Relaxed structures: Ru2PdPtO8

In Ru2PdPtO8, every Pd atom was replaced by Ni or Cu. Each began in the structure of Ru2PdPtO8, and the atoms and the lattice relaxed within its symmetry.

Ru2PdPtO8 (Immm), relaxed in PBEsol (our DFT code):
{"group": "Immm", "cell": {"a": 6.278, "b": 6.342, "c": 6.356}, "sites": [["O", "4i", 0, 0, 0.3112], ["O", "4j", 0, 0.5, 0.1872], ["O", "8n", 0.2456, 0.2001, 0], ["Pd", "2b", 0, 0.5, 0.5], ["Pt", "2a", 0, 0, 0], ["Ru", "4f", 0.2481, 0.5, 0]]}

Ru2PdPtO8 (Immm), relaxed in LDA (VASP):
{"group": "Immm", "cell": {"a": 6.245, "b": 6.293, "c": 6.304}, "sites": [["O", "4i", 0, 0, 0.3116], ["O", "4j", 0, 0.5, 0.1875], ["O", "8n", 0.2465, 0.1996, 0], ["Pd", "2b", 0, 0.5, 0.5], ["Pt", "2a", 0, 0, 0], ["Ru", "4f", 0.2485, 0.5, 0]]}

Ru2PdPtO8 (Immm), relaxed in OFR2 (VASP):
{"group": "Immm", "cell": {"a": 6.308, "b": 6.351, "c": 6.37}, "sites": [["O", "4i", 0, 0, 0.3116], ["O", "4j", 0, 0.5, 0.1875], ["O", "8n", 0.2468, 0.2, 0], ["Pd", "2b", 0, 0.5, 0.5], ["Pt", "2a", 0, 0, 0], ["Ru", "4f", 0.2484, 0.5, 0]]}

Ru2NiPtO8 (Immm), spin-polarized, relaxed in r2SCAN (our DFT code):
{"group": "Immm", "cell": {"a": 6.202, "b": 6.267, "c": 6.378}, "sites": [["Ni", "2b", 0, 0.5, 0.5], ["O", "4i", 0, 0, 0.3097], ["O", "4j", 0, 0.5, 0.1904], ["O", "8n", 0.2487, 0.3005, 0.5], ["Pt", "2a", 0, 0, 0], ["Ru", "4f", 0.2452, 0.5, 0]]}

Ru2NiPtO8 (Immm), spin-polarized, relaxed in HSE06 (our DFT code) (doubtful):
{"group": "Immm", "cell": {"a": 6.194, "b": 6.238, "c": 6.389}, "sites": [["Ni", "2b", 0, 0.5, 0.5], ["O", "4i", 0, 0, 0.3104], ["O", "4j", 0, 0.5, 0.1862], ["O", "8n", 0.248, 0.2026, 0], ["Pt", "2a", 0, 0, 0], ["Ru", "4f", 0.2428, 0.5, 0]]}

Ru2CuPtO8 (Immm), relaxed in LDA (VASP):
{"group": "Immm", "cell": {"a": 6.161, "b": 6.222, "c": 6.327}, "sites": [["Cu", "2b", 0, 0.5, 0.5], ["O", "4i", 0, 0, 0.3094], ["O", "4j", 0, 0.5, 0.1891], ["O", "8n", 0.2485, 0.2006, 0], ["Pt", "2a", 0, 0, 0], ["Ru", "4f", 0.2464, 0.5, 0]]}

Ru2CuPtO8 (Immm), relaxed in OFR2 (VASP):
{"group": "Immm", "cell": {"a": 6.235, "b": 6.275, "c": 6.383}, "sites": [["Cu", "2b", 0, 0.5, 0.5], ["O", "4i", 0, 0, 0.31], ["O", "4j", 0, 0.5, 0.1899], ["O", "8n", 0.2483, 0.2013, 0], ["Pt", "2a", 0, 0, 0], ["Ru", "4f", 0.2457, 0.5, 0]]}

Ru2CuPtO8 (Immm), relaxed in HSE06 (our DFT code):
{"group": "Immm", "cell": {"a": 6.225, "b": 6.257, "c": 6.285}, "sites": [["Cu", "2c", 0, 0, 0.5], ["O", "4g", 0, 0.3118, 0], ["O", "4h", 0, 0.3034, 0.5], ["O", "8m", 0.2045, 0, 0.2418], ["Pt", "2a", 0, 0, 0], ["Ru", "4j", 0, 0.5, 0.2558]]}

Ru2NiPtO8 (Immm), held on the lattice of Ru2PdPtO8, spin-polarized, relaxed in PBEsol (our DFT code):
{"group": "Immm", "cell": {"a": 6.278, "b": 6.342, "c": 6.356}, "sites": [["Ni", "2b", 0, 0.5, 0.5], ["O", "4i", 0, 0, 0.3112], ["O", "4j", 0, 0.5, 0.1901], ["O", "8n", 0.2491, 0.3014, 0.5], ["Pt", "2a", 0, 0, 0], ["Ru", "4f", 0.2458, 0.5, 0]]}

Ru2NiPtO8 (Immm), held on the lattice of Ru2PdPtO8, spin-polarized, relaxed in r2SCAN (our DFT code):
{"group": "Immm", "cell": {"a": 6.29, "b": 6.356, "c": 6.385}, "sites": [["Ni", "2b", 0, 0.5, 0.5], ["O", "4i", 0, 0, 0.3111], ["O", "4j", 0, 0.5, 0.1891], ["O", "8n", 0.2494, 0.2007, 0], ["Pt", "2a", 0, 0, 0], ["Ru", "4f", 0.2442, 0.5, 0]]}

Ru2NiPtO8 (Immm), held on the lattice of Ru2PdPtO8, spin-polarized, relaxed in HSE06 (our DFT code):
{"group": "Immm", "cell": {"a": 6.202, "b": 6.257, "c": 6.435}, "sites": [["Ni", "2b", 0, 0.5, 0.5], ["O", "4i", 0, 0, 0.3101], ["O", "4j", 0, 0.5, 0.1852], ["O", "8n", 0.2479, 0.2029, 0], ["Pt", "2a", 0, 0, 0], ["Ru", "4f", 0.2426, 0.5, 0]]}
